Relaxed structures: Ca4P2O

Biaxial strain was applied to Ca4P2O in the (110) plane. Positive strain is tensile. Indices refer to the conventional cell of the ordered crystal (I4/mmm). The atoms and the rest of the lattice relaxed, so that the only stress is the imposed one.

Ca4P2O (I4/mmm), relaxed in LDA (VASP):
{"group": "I4/mmm", "cell": {"a": 4.41, "c": 14.729}, "sites": [["Ca", "4c", 0, 0.5, 0], ["Ca", "4e", 0, 0, 0.1726], ["O", "2a", 0, 0, 0], ["P", "4e", 0, 0, 0.3639]]}

Ca4P2O (I4/mmm), relaxed in rev-vdW-DF2 (CP2K):
{"group": "I4/mmm", "cell": {"a": 4.493, "c": 15.028}, "sites": [["Ca", "4c", 0, 0.5, 0], ["Ca", "4e", 0, 0, 0.1739], ["O", "2a", 0, 0, 0], ["P", "4e", 0, 0, 0.364]]}

Ca4P2O (I4/mmm), +0.75% biaxial strain in the (110) plane, relaxed in LDA (VASP):
{"group": "Fmmm", "cell": {"a": 6.208, "b": 6.283, "c": 14.839}, "sites": [["Ca", "8e", 0.25, 0.25, 0], ["Ca", "8i", 0, 0, 0.1726], ["O", "4a", 0, 0, 0], ["P", "8i", 0, 0, 0.3639]]}

Ca4P2O (I4/mmm), +0.75% biaxial strain in the (110) plane, relaxed in rev-vdW-DF2 (CP2K):
{"group": "Fmmm", "cell": {"a": 6.328, "b": 6.402, "c": 15.14}, "sites": [["Ca", "8e", 0.25, 0.25, 0], ["Ca", "8i", 0, 0, 0.174], ["O", "4a", 0, 0, 0], ["P", "8i", 0, 0, 0.364]]}

Ca4P2O (I4/mmm), +1.5% biaxial strain in the (110) plane, relaxed in LDA (VASP):
{"group": "Fmmm", "cell": {"a": 6.18, "b": 6.33, "c": 14.95}, "sites": [["Ca", "8e", 0.25, 0.25, 0], ["Ca", "8i", 0, 0, 0.1727], ["O", "4a", 0, 0, 0], ["P", "8i", 0, 0, 0.3639]]}

Ca4P2O (I4/mmm), +1.5% biaxial strain in the (110) plane, relaxed in rev-vdW-DF2 (CP2K):
{"group": "Fmmm", "cell": {"a": 6.302, "b": 6.45, "c": 15.253}, "sites": [["Ca", "8e", 0.25, 0.25, 0], ["Ca", "8i", 0, 0, 0.1741], ["O", "4a", 0, 0, 0], ["P", "8i", 0, 0, 0.364]]}

Ca4P2O (I4/mmm), +2.25% biaxial strain in the (110) plane, relaxed in LDA (VASP):
{"group": "Fmmm", "cell": {"a": 6.153, "b": 6.377, "c": 15.06}, "sites": [["Ca", "8e", 0.25, 0.25, 0], ["Ca", "8i", 0, 0, 0.1727], ["O", "4a", 0, 0, 0], ["P", "8i", 0, 0, 0.364]]}

Ca4P2O (I4/mmm), +2.25% biaxial strain in the (110) plane, relaxed in rev-vdW-DF2 (CP2K):
{"group": "Fmmm", "cell": {"a": 6.278, "b": 6.497, "c": 15.366}, "sites": [["Ca", "8e", 0.25, 0.25, 0], ["Ca", "8i", 0, 0, 0.1741], ["O", "4a", 0, 0, 0], ["P", "8i", 0, 0, 0.3641]]}

Ca4P2O (I4/mmm), +2.25% biaxial strain in the (110) plane, other dimensions held, relaxed in LDA (VASP):
{"group": "Fmmm", "cell": {"a": 6.236, "b": 6.377, "c": 15.06}, "sites": [["Ca", "8e", 0.25, 0.25, 0], ["Ca", "8i", 0, 0, 0.1726], ["O", "4a", 0, 0, 0], ["P", "8i", 0, 0, 0.3642]]}

Ca4P2O (I4/mmm), +2.25% biaxial strain in the (110) plane, other dimensions held, relaxed in rev-vdW-DF2 (CP2K):
{"group": "Fmmm", "cell": {"a": 6.354, "b": 6.497, "c": 15.366}, "sites": [["Ca", "8e", 0.25, 0.25, 0], ["Ca", "8i", 0, 0, 0.1741], ["O", "4a", 0, 0, 0], ["P", "8i", 0, 0, 0.3642]]}
